Crystal record: Lu5Ru4In (P4/mmm)

This crystal was built from Sc5Ru4In (P4/mmm) by replacing Sc by Lu.

We optimised the atoms and lattice with plane-wave r2SCAN in our DFT code, keeping the symmetry. For comparison we relaxed it with the hybrid HSE06 (our DFT code), PBEsol (our DFT code) and the hybrid HSEsol+SOC (our DFT code).

Computing times, on virtual CPUs of a shared AMD EPYC server
Method | k-points | One run
r2SCAN (our DFT code) | 9×9×2 | 62 s on 1 CPU
PBEsol (our DFT code) | 9×9×2 | 41 s on 1 CPU
r2SCAN-L (VASP) | 9×9×2 | not given
r2SCAN+SOC (our DFT code) | 9×9×2 | 72 s on 2 CPUs
HSE06 (our DFT code) | 9×9×2 | 47 s on 8 CPUs
HSEsol+SOC (our DFT code) | 9×9×2 | 2.8 min on 16 CPUs
One run is the wall time to compute the 10-atom cell from scratch, at fixed geometry with those k-points, plus any analysis of its bands, orbitals and charges, which differs between methods.

HSE06 tends to make a metal's bands too wide and its moments too large, so a GGA is often nearer to measurement. HSEsol+SOC tends to make a metal's bands too wide and its moments too large, so a GGA is often nearer to measurement. HSEsol is HSE06's screened hybrid on PBEsol in place of PBE. The density of states is a broadened average over interpolated bands, and can be 20% or more from the value at the Fermi level itself.

Tetragonal, P4/mmm (No. 123), with a = 3.347 Å, c = 17.445 Å
Lu 1a (0, 0, 0), 2g (0, 0, 0.1877), 2g (0, 0, 0.3726)
Ru 2h (1/2, 1/2, 0.0951), 2h (1/2, 1/2, 0.2860)
In 1d (1/2, 1/2, 1/2)

Property | r2SCAN | HSE06 | PBEsol | HSEsol+SOC
Formation energy (eV/atom) | −0.531 | −0.589 | −0.428 | n/a
Volume per atom (Å³) | 19.55 | 19.79 | 19.05 | 19.10
Bulk modulus (GPa) | 107 | 105 | 110 | n/a
Density of states at E_F (states/eV per atom) | 0.58 | 0.44 | 0.69 | 0.43
Shear modulus (GPa) | 52 | 57 | 51 | n/a
Debye temperature from elasticity (K) | 258 | 270 | 255 | n/a
Highest phonon at Γ (cm⁻¹) | n/a | 171 | 168 | n/a

It has no band gap in r2SCAN. It has none in HSE06 or HSEsol+SOC either.

At 0 K, PBEsol finds no imaginary vibration at the zone centre.